Relaxed structures: PtPd3SiGe3

One point defect at a time was put into PtPd3SiGe3: Si vacancy; Ge interstitial. The perfect cell has 32 atoms. Its lattice was held, and the atoms relaxed.

A neutral Si vacancy in PtPd3SiGe3 (Pm), 32-atom cell, relaxed in PBE:
31
Lattice="-5.7885 0 -6.2457 5.7916 0 -6.2486 -5.79 -7.2062 0.0015" pbc="T T T"
Pd -2.847 -1.84 -10.659
Pd -2.924 -5.316 -10.582
Ge 1.128 0 -9.859
Ge -4.709 -3.616 -9.849
Ge -1.069 -5.409 -8.894
Ge -6.896 -5.445 -8.823
Ge -1.106 -1.761 -8.825
Pt -2.962 0 -8.261
Pt 2.959 0 -8.153
Pt -2.864 -3.588 -8.121
Pd -5.788 -3.585 -7.384
Pd 0.002 -3.621 -7.385
Pd -0.034 0 -7.401
Ge -9.654 -5.486 -6.689
Ge -3.976 -5.413 -6.743
Ge 1.814 -1.793 -6.745
Ge -3.864 -1.72 -6.69
Si -7.602 -3.644 -5.771
Si -1.812 -3.563 -5.772
Si 3.983 0 -5.767
Pd -0.049 -5.427 -5.06
Pd -5.841 -5.31 -5.058
Pd -0.051 -1.896 -5.06
Pd -5.839 -1.779 -5.058
Pd -2.849 -5.367 -4.412
Pd -2.926 -1.89 -4.335
Ge 1.028 0 -3.743
Ge -4.71 -3.59 -3.602
Ge -1.071 -1.797 -2.647
Pt -2.865 -3.618 -1.874
Pd -0.008 0 -1.145

A neutral Ge interstitial in PtPd3SiGe3 (Pm), 32-atom cell, relaxed in PBE:
33
Lattice="-5.7885 0 -6.2457 5.7916 0 -6.2486 -5.79 -7.2062 0.0015" pbc="T T T"
Pd -3.047 -5.21 -10.694
Pd -2.9 -1.806 -10.537
Ge 1.07 0 -9.879
Ge -4.755 -3.568 -9.818
Ge -1.063 -4.982 -8.896
Ge -6.863 -5.465 -8.802
Ge -1.073 -1.741 -8.804
Pt -2.894 -3.515 -8.117
Pt -2.948 0 -8.1
Ge 2.771 0 -7.756
Pd -0.034 0 -7.354
Pd -5.794 -3.685 -7.263
Pd -0.004 -3.521 -7.264
Ge -4.08 -1.786 -6.721
Ge -3.929 -5.272 -6.618
Ge 1.861 -1.934 -6.62
Si -7.669 -3.583 -5.769
Si -1.879 -3.624 -5.77
Si -1.933 0 -5.808
Si 4.082 0 -5.529
Pd -5.897 -5.399 -5.089
Pd -0.107 -1.808 -5.091
Pd -0.15 -5.345 -5.023
Pd -5.94 -1.861 -5.022
Pd -3.049 -1.996 -4.446
Pd -2.901 -5.4 -4.29
Ge 1.129 0 -3.674
Ge -4.756 -3.638 -3.571
Pt -1.46 0 -3.43
Ge -1.065 -2.224 -2.649
Pt -2.896 -3.691 -1.87
Pd -0.037 0 -1.038
Ge -4.082 -5.42 -0.473
